Relaxed structures: CsAu

In CsAu, every Au atom was replaced by Br or I. Each began in the structure of CsAu, and the atoms and the lattice relaxed within its symmetry.

CsBr (Pm-3m), held on the lattice of CsAu, relaxed in r2SCAN (VASP):
{"group": "Pm-3m", "cell": {"a": 4.281}, "sites": [["Br", "1b", 0.5, 0.5, 0.5], ["Cs", "1a", 0, 0, 0]]}
